Relaxed structures: IrTl2BiO8

In IrTl2BiO8, every Bi atom was replaced by P, As or Sb. Each began in the structure of IrTl2BiO8, and the atoms and the lattice relaxed within its symmetry.

IrTl2BiO8 (Cmmm), spin-polarized, relaxed in SCAN+rVV10 (VASP):
{"group": "Cmmm", "cell": {"a": 6.887, "b": 7.101, "c": 6.623}, "sites": [["Bi", "2a", 0, 0, 0], ["Ir", "2d", 0, 0, 0.5], ["O", "4g", 0.1974, 0.5, 0], ["O", "4h", 0.221, 0.5, 0.5], ["O", "8n", 0, 0.1776, 0.2716], ["Tl", "4l", 0, 0.5, 0.2568]]}

IrTl2PO8 (Cmmm), spin-polarized, relaxed in PBEsol (VASP):
{"group": "Cmmm", "cell": {"a": 6.706, "b": 6.977, "c": 6.042}, "sites": [["Ir", "2d", 0, 0, 0.5], ["O", "4g", 0.2454, 0.5, 0], ["O", "4h", 0.218, 0.5, 0.5], ["O", "8n", 0, 0.1627, 0.2212], ["P", "2a", 0, 0, 0], ["Tl", "4l", 0, 0.5, 0.2392]]}

IrTl2PO8 (Cmmm), spin-polarized, relaxed in SCAN+rVV10 (VASP):
{"group": "Cmmm", "cell": {"a": 6.669, "b": 6.913, "c": 6.042}, "sites": [["Ir", "2d", 0, 0, 0.5], ["O", "4g", 0.2463, 0.5, 0], ["O", "4h", 0.2177, 0.5, 0.5], ["O", "8n", 0, 0.1639, 0.2202], ["P", "2a", 0, 0, 0], ["Tl", "4l", 0, 0.5, 0.2386]]}

IrTl2AsO8 (Cmmm), spin-polarized, relaxed in PBEsol (VASP):
{"group": "Cmmm", "cell": {"a": 6.761, "b": 7.085, "c": 6.23}, "sites": [["As", "2a", 0, 0, 0], ["Ir", "2d", 0, 0, 0.5], ["O", "4g", 0.2276, 0.5, 0], ["O", "4h", 0.2191, 0.5, 0.5], ["O", "8n", 0, 0.168, 0.2403], ["Tl", "4l", 0, 0.5, 0.2453]]}

IrTl2AsO8 (Cmmm), spin-polarized, relaxed in SCAN+rVV10 (VASP):
{"group": "Cmmm", "cell": {"a": 6.724, "b": 7.015, "c": 6.22}, "sites": [["As", "2a", 0, 0, 0], ["Ir", "2d", 0, 0, 0.5], ["O", "4g", 0.2291, 0.5, 0], ["O", "4h", 0.2188, 0.5, 0.5], ["O", "8n", 0, 0.1689, 0.2378], ["Tl", "4l", 0, 0.5, 0.2447]]}

IrTl2SbO8 (Cmmm), spin-polarized, relaxed in PBEsol (VASP) (doubtful):
{"group": "Cmmm", "cell": {"a": 6.833, "b": 7.115, "c": 6.455}, "sites": [["Ir", "2d", 0, 0, 0.5], ["O", "4g", 0.2106, 0.5, 0], ["O", "4h", 0.2211, 0.5, 0.5], ["O", "8n", 0, 0.1732, 0.2554], ["Sb", "2a", 0, 0, 0], ["Tl", "4l", 0, 0.5, 0.2516]]}

IrTl2SbO8 (Cmmm), spin-polarized, relaxed in SCAN+rVV10 (VASP):
{"group": "Cmmm", "cell": {"a": 6.802, "b": 7.047, "c": 6.443}, "sites": [["Ir", "2d", 0, 0, 0.5], ["O", "4g", 0.2122, 0.5, 0], ["O", "4h", 0.2205, 0.5, 0.5], ["O", "8n", 0, 0.174, 0.2527], ["Sb", "2a", 0, 0, 0], ["Tl", "4l", 0, 0.5, 0.2516]]}
